Relaxed structures: MoO3

Biaxial strain was applied to MoO3 in the (10-10) plane. Positive strain is tensile. The atoms and the rest of the lattice relaxed, so that the only stress is the imposed one.

MoO3 (P63), relaxed in r2SCAN+SOC:
{"group": "P6_3", "cell": {"a": 4.936, "c": 4.629}, "sites": [["Mo", "2b", "1/3", "2/3", 0.9952], ["O", "6c", 0.0007, 0.3732, 0.8175]]}

MoO3 (P63), -2.4% biaxial strain in the (10-10) plane, relaxed in r2SCAN:
{"group": "P2_1", "cell": {"a": 4.818, "b": 4.518, "c": 4.958, "beta": 119.03}, "sites": [["Mo", "2a", 0.3381, 0.9974, 0.6712], ["O", "2a", 0.0025, 0.3176, 0.3683], ["O", "2a", 0.3649, 0.3147, 0.0025], ["O", "2a", 0.3693, 0.818, 0.3707]]}

MoO3 (P63), -2.4% biaxial strain in the (10-10) plane, relaxed in PBEsol:
{"group": "P2_1", "cell": {"a": 4.819, "b": 4.487, "c": 4.96, "beta": 119.03}, "sites": [["Mo", "2a", 0.3378, 0.0026, 0.6713], ["O", "2a", 0.0036, 0.316, 0.3714], ["O", "2a", 0.367, 0.313, 0.0019], ["O", "2a", 0.3714, 0.8161, 0.3727]]}

MoO3 (P63), -2.4% biaxial strain in the (10-10) plane, relaxed in r2SCAN+SOC:
{"group": "P2_1", "cell": {"a": 4.817, "b": 4.517, "c": 4.957, "beta": 119.03}, "sites": [["Mo", "2a", 0.3381, 0.9974, 0.6712], ["O", "2a", 0.0026, 0.3176, 0.3682], ["O", "2a", 0.3648, 0.3147, 0.0025], ["O", "2a", 0.3692, 0.818, 0.3707]]}

MoO3 (P63), -1.2% biaxial strain in the (10-10) plane, relaxed in r2SCAN:
{"group": "P2_1", "cell": {"a": 4.877, "b": 4.574, "c": 4.945, "beta": 119.53}, "sites": [["Mo", "2a", 0.3356, 0.9963, 0.6688], ["O", "2a", 0.001, 0.3177, 0.3704], ["O", "2a", 0.3691, 0.3161, 0.0016], ["O", "2a", 0.3709, 0.8175, 0.3719]]}

MoO3 (P63), -1.2% biaxial strain in the (10-10) plane, relaxed in PBEsol:
{"group": "P2_1", "cell": {"a": 4.878, "b": 4.542, "c": 4.947, "beta": 119.53}, "sites": [["Mo", "2a", 0.3355, 0.0013, 0.6688], ["O", "2a", 0.002, 0.3161, 0.3736], ["O", "2a", 0.3715, 0.3145, 0.0009], ["O", "2a", 0.3736, 0.8158, 0.3741]]}

MoO3 (P63), -1.2% biaxial strain in the (10-10) plane, relaxed in r2SCAN+SOC:
{"group": "P2_1", "cell": {"a": 4.877, "b": 4.573, "c": 4.945, "beta": 119.53}, "sites": [["Mo", "2a", 0.3356, 0.9963, 0.6688], ["O", "2a", 0.0011, 0.3177, 0.3703], ["O", "2a", 0.3691, 0.3161, 0.0016], ["O", "2a", 0.3709, 0.8175, 0.3718]]}

MoO3 (P63), +1.2% biaxial strain in the (10-10) plane, relaxed in r2SCAN:
{"group": "P2_1", "cell": {"a": 4.929, "b": 4.685, "c": 4.93, "beta": 119.12}, "sites": [["Mo", "2a", 0.3337, 0.9939, 0.6688], ["O", "2a", 0.0006, 0.818, 0.6259], ["O", "2a", 0.3773, 0.3171, 0.0025], ["O", "2a", 0.3776, 0.8187, 0.3772]]}

MoO3 (P63), +1.2% biaxial strain in the (10-10) plane, relaxed in PBEsol:
{"group": "P2_1", "cell": {"a": 4.931, "b": 4.653, "c": 4.932, "beta": 119.12}, "sites": [["Mo", "2a", 0.3335, 0.9986, 0.6686], ["O", "2a", 0.0006, 0.3164, 0.3781], ["O", "2a", 0.3802, 0.3155, 0.0019], ["O", "2a", 0.3812, 0.8172, 0.3799]]}

MoO3 (P63), +1.2% biaxial strain in the (10-10) plane, relaxed in r2SCAN+SOC:
{"group": "P2_1", "cell": {"a": 4.929, "b": 4.684, "c": 4.93, "beta": 119.12}, "sites": [["Mo", "2a", 0.3337, 0.9939, 0.6688], ["O", "2a", 0.0006, 0.818, 0.6259], ["O", "2a", 0.3772, 0.3171, 0.0025], ["O", "2a", 0.3776, 0.8187, 0.3772]]}

MoO3 (P63), +2.4% biaxial strain in the (10-10) plane, relaxed in r2SCAN:
{"group": "P2_1", "cell": {"a": 4.924, "b": 4.74, "c": 4.928, "beta": 118.27}, "sites": [["Mo", "2a", 0.3346, 0.9924, 0.6709], ["O", "2a", 0.001, 0.8193, 0.6247], ["O", "2a", 0.3812, 0.3164, 0.0044], ["O", "2a", 0.3828, 0.8196, 0.3812]]}

MoO3 (P63), +2.4% biaxial strain in the (10-10) plane, relaxed in PBEsol:
{"group": "P2_1", "cell": {"a": 4.925, "b": 4.708, "c": 4.929, "beta": 118.26}, "sites": [["Mo", "2a", 0.3339, 0.997, 0.6705], ["O", "2a", 0.0007, 0.3175, 0.38], ["O", "2a", 0.3845, 0.315, 0.0038], ["O", "2a", 0.3865, 0.8183, 0.3839]]}

MoO3 (P63), +2.4% biaxial strain in the (10-10) plane, relaxed in r2SCAN+SOC:
{"group": "P2_1", "cell": {"a": 4.924, "b": 4.74, "c": 4.928, "beta": 118.27}, "sites": [["Mo", "2a", 0.3346, 0.9925, 0.6709], ["O", "2a", 0.001, 0.8193, 0.6247], ["O", "2a", 0.3811, 0.3163, 0.0044], ["O", "2a", 0.3828, 0.8196, 0.3812]]}

MoO3 (P63), +2.4% biaxial strain in the (10-10) plane, other dimensions held, relaxed in r2SCAN:
{"group": "P2_1", "cell": {"a": 4.966, "b": 4.74, "c": 4.966, "beta": 118.82}, "sites": [["Mo", "2a", 0.3343, 0.9922, 0.6695], ["O", "2a", 0.002, 0.8192, 0.6219], ["O", "2a", 0.3833, 0.8193, 0.3832], ["O", "2a", 0.3834, 0.317, 0.0041]]}

MoO3 (P63), +2.4% biaxial strain in the (10-10) plane, other dimensions held, relaxed in PBEsol:
{"group": "P2_1", "cell": {"a": 4.968, "b": 4.708, "c": 4.968, "beta": 118.82}, "sites": [["Mo", "2a", 0.3308, 0.5033, 0.6662], ["O", "2a", 0.0033, 0.6844, 0.3867], ["O", "2a", 0.3828, 0.6825, 0.9996], ["O", "2a", 0.3861, 0.1822, 0.3873]]}

MoO3 (P63), +2.4% biaxial strain in the (10-10) plane, other dimensions held, relaxed in r2SCAN+SOC:
{"group": "P2_1", "cell": {"a": 4.966, "b": 4.74, "c": 4.966, "beta": 118.82}, "sites": [["Mo", "2a", 0.3305, 0.5078, 0.6657], ["O", "2a", 0.0041, 0.683, 0.3833], ["O", "2a", 0.3781, 0.6808, 0.998], ["O", "2a", 0.3832, 0.1807, 0.3833]]}
